Relaxed structures: Ti2GeSi3

The amount of Nb in Ti2GeSi3 was varied, by putting it in place of one Ti atom (14-fold site) in cells of 36 and 12 atoms. In each cell the atoms and the lattice relaxed.

Nb substituting for Ti (14-fold site) in Ti2GeSi3 (P2/c), 8.33% Nb, relaxed in r2SCAN (VASP):
36
Lattice="0 8.3438 0 -7.2639 0 4.297 7.2772 0 4.2991" pbc="T T T"
Si 1.819 0.341 1.075
Si -0.581 1.775 1.063
Ti 1.819 3.135 1.075
Si -0.605 4.441 1.073
Ge 1.819 5.934 1.075
Ti -0.606 7.318 1.075
Nb -1.813 1.026 3.223
Ti 3.033 1.026 3.223
Ge -4.258 2.421 3.218
Ge 0.633 2.421 3.228
Ge 5.458 2.411 3.224
Si -1.813 3.893 3.223
Si 3.039 3.913 3.224
Ti -4.235 5.216 3.223
Ti 0.61 5.216 3.223
Ti 5.458 5.215 3.224
Si -1.813 6.59 3.223
Si 3.038 6.589 3.225
Si -4.251 8.002 3.224
Si 0.626 8.002 3.222
Si 5.458 8.003 3.224
Si -0.579 0.313 5.387
Si 4.231 0.313 5.358
Si 1.826 1.738 5.373
Si -3.044 1.775 5.384
Ti -0.599 3.128 5.372
Ti 4.251 3.128 5.374
Si -3.02 4.441 5.373
Si 1.826 4.443 5.373
Ge -0.599 5.932 5.373
Ge 4.251 5.932 5.372
Ti -3.02 7.318 5.372
Ti 1.826 7.31 5.373
Ti 0.619 1.026 7.522
Si 0.613 3.913 7.522
Si 0.614 6.589 7.521

Nb substituting for Ti (14-fold site) in Ti2GeSi3 (P2/c), 8.33% Nb, relaxed in PBEsol (GPAW):
36
Lattice="0 8.2833 0 -7.2353 0 4.2911 7.247 0 4.2906" pbc="T T T"
Si 1.812 0.346 1.073
Si -0.58 1.746 1.06
Ti 1.812 3.11 1.073
Si -0.603 4.427 1.071
Ge 1.812 5.88 1.073
Ti -0.603 7.261 1.074
Nb -1.806 1.022 3.218
Ti 3.02 1.023 3.217
Ge -4.24 2.415 3.215
Ge 0.628 2.415 3.222
Ge 5.435 2.406 3.218
Si -1.806 3.852 3.218
Si 3.027 3.867 3.218
Ti -4.219 5.181 3.218
Ti 0.607 5.181 3.218
Ti 5.435 5.18 3.218
Si -1.806 6.552 3.218
Si 3.025 6.556 3.218
Si -4.233 7.936 3.219
Si 0.621 7.936 3.217
Si 5.435 7.937 3.218
Si 4.213 0.321 5.347
Si -0.578 0.321 5.38
Si -3.032 1.746 5.377
Si 1.818 1.713 5.363
Ti -0.597 3.102 5.363
Ti 4.232 3.102 5.364
Si -3.009 4.427 5.365
Si 1.818 4.426 5.363
Ge -0.597 5.876 5.365
Ge 4.232 5.876 5.362
Ti -3.008 7.261 5.363
Ti 1.818 7.254 5.363
Ti 0.615 1.023 7.51
Si 0.609 3.867 7.509
Si 0.61 6.556 7.509

Nb substituting for Ti (14-fold site) in Ti2GeSi3 (P2/c), 25% Nb, relaxed in r2SCAN (VASP):
12
Lattice="-4.8525 0 -0.0009 2.4195 0 -4.3113 0 -8.3518 0" pbc="T T T"
Si -0.612 -8.07 -3.234
Si 1.815 -6.546 -3.233
Ti -0.612 -5.216 -3.234
Si 1.815 -3.903 -3.233
Ge -0.612 -2.411 -3.234
Ti 1.815 -1.034 -3.233
Nb 0.605 -7.325 -1.078
Ge -1.821 -5.924 -1.078
Si 0.605 -4.434 -1.078
Ti -1.821 -3.13 -1.078
Si 0.605 -1.772 -1.078
Si -1.821 -0.346 -1.078

Nb substituting for Ti (14-fold site) in Ti2GeSi3 (P2/c), 25% Nb, relaxed in PBEsol (GPAW):
12
Lattice="-4.8332 0 -0.0006 2.4101 0 -4.305 0 -8.29 0" pbc="T T T"
Si -0.609 -7.997 -3.229
Si 1.808 -6.514 -3.229
Ti -0.609 -5.181 -3.229
Si 1.808 -3.857 -3.229
Ge -0.609 -2.407 -3.229
Ti 1.808 -1.028 -3.229
Nb 0.603 -7.268 -1.076
Ge -1.814 -5.868 -1.077
Si 0.603 -4.415 -1.076
Ti -1.814 -3.104 -1.077
Si 0.603 -1.748 -1.076
Si -1.814 -0.352 -1.077
